Relaxed structures: TaPbSe2

Films of TaPbSe2 with (11-20) faces were cut to different thicknesses. Each has the bulk's composition, and bare surfaces. The in-plane lattice was held at the bulk's, and all atoms relaxed.

The (11-20) surface of TaPbSe2 (P-6m2), 5.2 Å film, relaxed in PBE (GPAW):
12
Lattice="9.4995 0 0 0 6.0263 0 0 0 16.4819" pbc="T T F"
Se 3.037 5.076 6.297
Se 6.462 5.076 6.297
Pb 0 4.846 6.606
Ta 4.75 3.357 6.909
Pb 0 1.849 8.241
Se 3.019 1.891 8.241
Se 6.48 1.891 8.241
Ta 4.75 5.871 8.241
Ta 4.75 3.357 9.573
Pb 0 4.846 9.876
Se 3.037 5.076 10.185
Se 6.462 5.076 10.185

The (11-20) surface of TaPbSe2 (P-6m2), 7.0 Å film, relaxed in PBE (GPAW):
16
Lattice="9.4995 0 0 0 6.0263 0 0 0 18.2228" pbc="T T F"
Se 2.979 5.124 6.375
Se 6.521 5.124 6.375
Pb 0 4.721 6.768
Ta 4.75 3.501 6.944
Pb 0 1.718 8.198
Se 3.053 1.979 8.151
Se 6.447 1.979 8.151
Ta 4.75 5.986 8.29
Ta 4.75 2.973 9.933
Pb 0 4.731 10.025
Se 3.053 4.992 10.071
Se 6.447 4.992 10.071
Ta 4.75 0.488 11.279
Pb 0 1.708 11.455
Se 2.979 2.111 11.847
Se 6.521 2.111 11.847
